Relaxed structures: Mg3Au4Zn

Films of Mg3Au4Zn with (110) faces were cut to different thicknesses. Each has the bulk's composition, and bare surfaces. The in-plane lattice was held at the bulk's, and all atoms relaxed.

Mg3Au4Zn (P4/mmm), relaxed in PBEsol:
{"group": "P4/mmm", "cell": {"a": 3.248, "c": 12.707}, "sites": [["Au", "2h", 0.5, 0.5, 0.1284], ["Au", "2h", 0.5, 0.5, 0.3837], ["Mg", "1a", 0, 0, 0], ["Mg", "2g", 0, 0, 0.2561], ["Zn", "1b", 0, 0, 0.5]]}

The (110) surface of Mg3Au4Zn (P4/mmm), 4.6 Å film, relaxed in r2SCAN:
16
Lattice="12.7597 0 0 0 4.6164 0 0 0 15.2964" pbc="T T F"
Mg 3.443 2.308 6.337
Mg 9.317 2.308 6.337
Au 4.951 0 6.407
Au 7.808 0 6.407
Zn 6.38 2.308 6.425
Mg 0 2.308 6.585
Au 1.895 0 6.69
Au 10.865 0 6.69
Au 1.895 2.308 8.606
Au 10.865 2.308 8.606
Mg 0 0 8.711
Zn 6.38 0 8.872
Au 4.951 2.308 8.89
Au 7.808 2.308 8.89
Mg 3.443 0 8.959
Mg 9.317 0 8.959

The (110) surface of Mg3Au4Zn (P4/mmm), 4.6 Å film, relaxed in PBEsol:
16
Lattice="12.7068 0 0 0 4.5931 0 0 0 15.2964" pbc="T T F"
Mg 3.43 2.297 6.273
Mg 9.277 2.297 6.273
Zn 6.353 2.297 6.41
Au 4.929 0 6.498
Au 7.778 0 6.498
Mg 0 2.297 6.581
Au 1.919 0 6.717
Au 10.788 0 6.717
Au 1.919 2.297 8.579
Au 10.788 2.297 8.579
Mg 0 0 8.715
Au 4.929 2.297 8.798
Au 7.778 2.297 8.798
Zn 6.353 0 8.886
Mg 3.43 0 9.023
Mg 9.277 0 9.023

The (110) surface of Mg3Au4Zn (P4/mmm), 6.9 Å film, relaxed in r2SCAN:
24
Lattice="12.7597 0 0 0 4.6164 0 0 0 17.5928" pbc="T T F"
Mg 3.346 2.308 6.405
Zn 6.38 2.308 6.412
Mg 9.414 2.308 6.405
Au 4.923 0 6.45
Au 7.837 0 6.45
Au 1.717 0 6.631
Au 11.043 0 6.631
Mg 0 2.308 6.557
Mg 0 0 8.796
Mg 3.383 0 8.796
Zn 6.38 0 8.796
Mg 9.377 0 8.796
Au 1.762 2.308 8.796
Au 4.923 2.308 8.796
Au 7.836 2.308 8.796
Au 10.998 2.308 8.796
Au 1.717 0 10.962
Au 11.043 0 10.962
Mg 0 2.308 11.036
Au 4.923 0 11.143
Au 7.837 0 11.143
Mg 3.346 2.308 11.188
Zn 6.38 2.308 11.18
Mg 9.414 2.308 11.188

The (110) surface of Mg3Au4Zn (P4/mmm), 6.9 Å film, relaxed in PBEsol:
24
Lattice="12.7068 0 0 0 4.5931 0 0 0 17.5928" pbc="T T F"
Mg 3.335 2.297 6.396
Zn 6.353 2.297 6.428
Mg 9.372 2.297 6.396
Au 4.912 0 6.48
Au 7.795 0 6.48
Au 1.716 0 6.644
Au 10.991 0 6.644
Mg 0 2.297 6.552
Mg 0 0 8.796
Mg 3.37 0 8.796
Zn 6.353 0 8.796
Mg 9.337 0 8.796
Au 1.76 2.297 8.796
Au 4.906 2.297 8.796
Au 7.801 2.297 8.796
Au 10.947 2.297 8.796
Au 1.716 0 10.948
Au 10.991 0 10.948
Mg 0 2.297 11.041
Au 4.912 0 11.112
Au 7.795 0 11.112
Mg 3.335 2.297 11.197
Zn 6.353 2.297 11.165
Mg 9.372 2.297 11.197

The (110) surface of Mg3Au4Zn (P4/mmm), 9.2 Å film, relaxed in r2SCAN:
32
Lattice="12.7597 0 0 0 4.6164 0 0 0 19.8891" pbc="T T F"
Mg 3.332 2.308 6.418
Zn 6.38 2.308 6.443
Mg 9.428 2.308 6.418
Au 4.92 0 6.517
Au 7.84 0 6.517
Mg 0 2.308 6.516
Au 1.669 0 6.591
Au 11.091 0 6.591
Mg 0 0 8.804
Mg 3.307 0 8.763
Zn 6.38 0 8.792
Mg 9.453 0 8.763
Au 1.693 2.308 8.81
Au 4.886 2.308 8.822
Au 7.873 2.308 8.822
Au 11.067 2.308 8.81
Au 1.693 0 11.079
Au 4.886 0 11.068
Au 7.873 0 11.068
Au 11.067 0 11.079
Mg 0 2.308 11.085
Mg 3.307 2.308 11.126
Zn 6.38 2.308 11.097
Mg 9.453 2.308 11.126
Au 1.669 2.308 13.298
Au 11.091 2.308 13.298
Mg 0 0 13.373
Zn 6.38 0 13.446
Au 4.92 2.308 13.372
Au 7.84 2.308 13.372
Mg 3.332 0 13.471
Mg 9.428 0 13.471

The (110) surface of Mg3Au4Zn (P4/mmm), 9.2 Å film, relaxed in PBEsol:
32
Lattice="12.7068 0 0 0 4.5931 0 0 0 19.8891" pbc="T T F"
Mg 3.321 2.297 6.404
Zn 6.353 2.297 6.449
Mg 9.385 2.297 6.404
Mg 0 2.297 6.504
Au 1.674 0 6.62
Au 4.908 0 6.558
Au 7.799 0 6.558
Au 11.033 0 6.62
Mg 0 0 8.819
Mg 3.297 0 8.791
Zn 6.353 0 8.828
Mg 9.409 0 8.791
Au 1.688 2.297 8.791
Au 4.873 2.297 8.799
Au 7.833 2.297 8.799
Au 11.019 2.297 8.791
Au 1.688 0 11.098
Au 4.873 0 11.09
Au 7.833 0 11.09
Au 11.019 0 11.098
Mg 0 2.297 11.07
Mg 3.297 2.297 11.098
Zn 6.353 2.297 11.061
Mg 9.409 2.297 11.098
Au 1.674 2.297 13.269
Au 4.908 2.297 13.331
Au 7.799 2.297 13.331
Au 11.033 2.297 13.269
Mg 0 0 13.386
Zn 6.353 0 13.44
Mg 3.321 0 13.485
Mg 9.385 0 13.485

The (110) surface of Mg3Au4Zn (P4/mmm), 11.5 Å film, relaxed in r2SCAN:
40
Lattice="12.7597 0 0 0 4.6164 0 0 0 22.1855" pbc="T T F"
Mg 0 2.308 6.445
Mg 3.332 2.308 6.408
Zn 6.38 2.308 6.396
Mg 9.428 2.308 6.408
Au 4.928 0 6.507
Au 7.832 0 6.507
Au 1.661 0 6.571
Au 11.099 0 6.571
Mg 0 0 8.791
Mg 3.298 0 8.764
Zn 6.38 0 8.834
Mg 9.461 0 8.764
Au 1.659 2.308 8.764
Au 4.896 2.308 8.811
Au 7.864 2.308 8.811
Au 11.101 2.308 8.764
Au 1.65 0 11.093
Au 4.861 0 11.093
Au 7.899 0 11.093
Au 11.11 0 11.093
Mg 0 2.308 11.093
Mg 3.257 2.308 11.093
Zn 6.38 2.308 11.093
Mg 9.503 2.308 11.093
Mg 0 0 13.395
Mg 3.298 0 13.422
Zn 6.38 0 13.352
Mg 9.461 0 13.422
Au 1.659 2.308 13.422
Au 4.896 2.308 13.374
Au 7.864 2.308 13.374
Au 11.101 2.308 13.422
Au 1.661 0 15.614
Au 11.099 0 15.614
Au 4.928 0 15.678
Au 7.832 0 15.678
Mg 0 2.308 15.741
Mg 3.332 2.308 15.777
Zn 6.38 2.308 15.79
Mg 9.428 2.308 15.777

The (110) surface of Mg3Au4Zn (P4/mmm), 11.5 Å film, relaxed in PBEsol:
40
Lattice="12.7068 0 0 0 4.5931 0 0 0 22.1855" pbc="T T F"
Mg 0 2.297 6.445
Mg 3.32 2.297 6.412
Zn 6.353 2.297 6.436
Mg 9.387 2.297 6.412
Au 1.662 0 6.601
Au 4.913 0 6.554
Au 7.794 0 6.554
Au 11.045 0 6.601
Mg 0 0 8.802
Mg 3.284 0 8.787
Mg 9.423 0 8.787
Au 1.654 2.297 8.763
Au 4.88 2.297 8.815
Au 7.827 2.297 8.815
Au 11.053 2.297 8.763
Zn 6.353 0 8.85
Au 1.639 0 11.093
Au 4.852 0 11.093
Au 7.854 0 11.093
Au 11.068 0 11.093
Mg 0 2.297 11.093
Mg 3.245 2.297 11.093
Zn 6.353 2.297 11.093
Mg 9.462 2.297 11.093
Zn 6.353 0 13.335
Mg 0 0 13.384
Mg 3.284 0 13.398
Mg 9.423 0 13.398
Au 1.654 2.297 13.423
Au 4.88 2.297 13.37
Au 7.827 2.297 13.37
Au 11.053 2.297 13.423
Au 1.662 0 15.584
Au 4.913 0 15.632
Au 7.794 0 15.632
Au 11.045 0 15.584
Mg 0 2.297 15.74
Zn 6.353 2.297 15.75
Mg 3.32 2.297 15.774
Mg 9.387 2.297 15.774
